Relaxed structures: Ge3Si3N8

One point defect at a time was put into Ge3Si3N8: N vacancy (next to 3 Ge); Si-on-Ge antisite; N interstitial. The perfect cell has 28 atoms. Its lattice was held, and the atoms relaxed.

A neutral N vacancy (next to 3 Ge) in Ge3Si3N8 (P-6), 28-atom cell, spin-polarized, relaxed in LDA (VASP):
{"group": "P-6", "cell": {"a": 7.791, "c": 5.957}, "sites": [["Ge", "3j", 0.4163, 0.2366, 0], ["Ge", "3k", 0.397, 0.2269, 0.5], ["N", "1f", "2/3", "1/3", 0.5], ["N", "2h", "1/3", "2/3", 0.25], ["N", "3j", 0.04, 0.3421, 0], ["N", "3k", 0.0422, 0.3422, 0.5], ["N", "6l", 0.3202, 0.3001, 0.2485], ["Si", "6l", 0.1767, 0.4128, 0.2488]]}

A neutral Si-on-Ge antisite in Ge3Si3N8 (P-6), 28-atom cell, relaxed in LDA (VASP):
28
Lattice="0 0 5.9568 3.8956 -6.7474 0 3.8956 6.7474 0" pbc="T T T"
N 6.49 -2.021 0.012
Si 5.254 1.182 0.002
Si 2.289 1.583 0.014
N 3.894 2.253 0.01
Si 4.155 3.971 0.009
N 2.41 -0.158 0.064
Ge 3.646 -4.021 1.489
N 3.829 -2.2 1.489
Ge 5.542 -1.55 1.489
Si 2.444 -1.157 1.489
N 5.271 0.27 1.489
N 1.481 2.074 1.489
N 4.976 4.476 1.489
N 2.41 -0.158 2.914
N 2.793 -4.603 2.98
N 6.49 -2.021 2.967
Si 5.254 1.182 2.976
Si 2.289 1.583 2.964
N 3.894 2.253 2.969
Si 4.155 3.971 2.969
Ge 3.673 -4.061 4.468
N 3.914 -2.258 4.468
Ge 5.588 -1.551 4.468
Ge 2.468 -1.146 4.468
N 5.253 0.266 4.468
N 1.495 2.004 4.468
N 4.93 4.438 4.468
N 2.793 -4.603 5.956

A neutral N interstitial in Ge3Si3N8 (P-6), 28-atom cell, spin-polarized, relaxed in LDA (VASP):
29
Lattice="0 0 5.9568 3.8956 -6.7474 0 3.8956 6.7474 0" pbc="T T T"
N 6.484 -2.003 0.004
N 1.85 2.11 1.307
N 3.84 -2.186 1.442
Ge 2.429 -1.047 1.443
Ge 5.544 -1.545 1.485
N 5.227 0.282 1.511
N 4.965 4.408 1.473
Ge 3.199 -3.865 1.567
N 4.615 -4.915 1.972
N 6.475 -2.028 2.953
N 2.411 -0.088 2.956
Si 5.12 1.176 3.028
Si 2.193 1.622 2.962
N 3.803 2.262 3.041
Si 4.137 3.945 2.981
N 6.36 2.352 3.127
N 3.878 -2.254 4.435
Ge 2.442 -1.148 4.417
Ge 3.622 -4.047 4.482
Ge 5.563 -1.582 4.456
N 5.235 0.224 4.48
N 1.469 2.122 4.45
N 4.875 4.516 4.453
Si 2.404 1.627 5.765
N 2.392 -0.083 5.879
Si 5.251 1.156 5.948
N 3.964 2.282 5.87
Si 4.144 3.993 5.933
N 2.735 -4.59 5.952
